Relaxed structures: SnSi2Ge3

One point defect at a time was put into SnSi2Ge3: Ge vacancy (next to 2 Ge and 2 Sn); Ge vacancy (next to 2 Ge and 2 Si); Si-on-Sn antisite. The perfect cell has 30 atoms. Its lattice was held, and the atoms relaxed.

SnSi2Ge3 (Imm2), relaxed in PBE (VASP):
{"group": "Imm2", "cell": {"a": 4.096, "b": 4.107, "c": 17.432}, "sites": [["Ge", "2a", 0, 0, 0.3263], ["Ge", "2a", 0, 0, 0.6628], ["Ge", "2b", 0, 0.5, 0.245], ["Si", "2a", 0, 0, 0.0109], ["Si", "2b", 0, 0.5, 0.5847], ["Sn", "2b", 0, 0.5, 0.9204]]}

A neutral Ge vacancy (next to 2 Ge and 2 Sn) in SnSi2Ge3 (Imm2), 30-atom cell, relaxed in PBE (VASP):
29
Lattice="-4.1075 -8.1913 0 8.215 -4.0957 0 2.0537 -6.1435 8.716" pbc="T T T"
Si 4.065 -12.298 0.165
Si 0 -8.191 0.204
Si 4.15 -8.18 0.165
Si -0.026 -4.052 0.175
Si 4.134 -4.14 0.175
Si 4.107 -10.239 1.442
Si 0.015 -10.268 1.468
Si 4.081 -6.169 1.491
Si -0.015 -6.115 1.468
Si 0.026 -2.022 1.491
Ge 6.152 -10.315 2.857
Ge -2.031 -10.205 2.879
Ge 2.063 -10.163 2.857
Ge 2.031 -6.177 2.879
Ge 6.161 -6.143 2.851
Ge 2.081 -12.246 4.257
Ge 6.134 -8.232 4.257
Ge 2.054 -4.096 4.266
Ge 6.417 -12.303 4.418
Ge 1.798 -8.175 4.418
Ge 4.189 -12.342 5.65
Ge 0.015 -12.058 5.695
Ge 8.2 -8.42 5.695
Ge 4.026 -8.137 5.65
Sn 8.208 -10.731 7.215
Sn 0.007 -9.748 7.215
Sn 4.11 -14.451 7.323
Sn -0.002 -14.219 7.323
Sn 4.107 -10.239 7.318

A neutral Ge vacancy (next to 2 Ge and 2 Si) in SnSi2Ge3 (Imm2), 30-atom cell, relaxed in PBE (VASP):
29
Lattice="-4.1075 -8.1913 0 8.215 -4.0957 0 2.0537 -6.1435 8.716" pbc="T T T"
Si 0 -4.096 0.19
Si 4.106 -12.235 0.277
Si 0.001 -8.244 0.277
Si 4.081 -8.21 0.253
Si 4.134 -4.077 0.253
Si 0.024 -6.14 1.487
Si 4.107 -6.143 1.5
Si -0.024 -2.052 1.487
Si 0.04 -10.262 1.617
Si 4.067 -10.216 1.617
Ge -2.069 -10.252 2.85
Ge 6.177 -10.226 2.85
Ge 2.058 -6.226 2.881
Ge 6.157 -6.061 2.881
Ge 2.05 -11.922 3.979
Ge 2.058 -8.557 3.979
Ge 6.161 -12.287 4.318
Ge 6.151 -8.156 4.309
Ge 2.064 -4.131 4.309
Ge 0.106 -12.289 5.595
Ge 4.016 -12.255 5.603
Ge 0.091 -8.224 5.603
Ge 4.002 -8.189 5.595
Ge 8.215 -8.191 5.706
Sn 0 -14.335 7.344
Sn 4.081 -14.301 7.348
Sn -0.03 -10.267 7.329
Sn 8.241 -10.273 7.348
Sn 4.137 -10.211 7.329

A neutral Si-on-Sn antisite in SnSi2Ge3 (Imm2), 30-atom cell, relaxed in PBE (VASP):
30
Lattice="-4.1075 -8.1913 0 8.215 -4.0957 0 2.0537 -6.1435 8.716" pbc="T T T"
Si 4.252 -8.199 0.086
Si -0.144 -4.088 0.086
Si 4.107 -12.287 0.18
Si 0.032 -8.192 0.192
Si 4.075 -4.095 0.192
Si 4.147 -10.232 1.45
Si 4.121 -6.167 1.45
Si -0.014 -6.12 1.45
Si -0.04 -2.055 1.45
Si 0 -10.239 1.48
Ge -2.074 -10.257 2.82
Ge 2.074 -10.221 2.82
Ge 2.054 -6.144 2.836
Ge 6.18 -10.263 2.854
Ge 6.142 -6.12 2.854
Ge 6.173 -12.327 4.301
Ge 2.042 -12.247 4.301
Ge 2.02 -8.204 4.297
Ge 6.161 -8.191 4.261
Ge 2.087 -4.083 4.297
Ge 4.107 -12.287 5.697
Ge 4.105 -8.159 5.676
Ge 8.217 -8.224 5.676
Ge 0.009 -12.142 5.802
Ge -0.009 -8.336 5.802
Sn 4.155 -14.358 7.324
Sn 0.021 -14.295 7.328
Sn 8.194 -10.279 7.328
Si 0 -10.239 7.34
Sn 4.06 -10.216 7.324
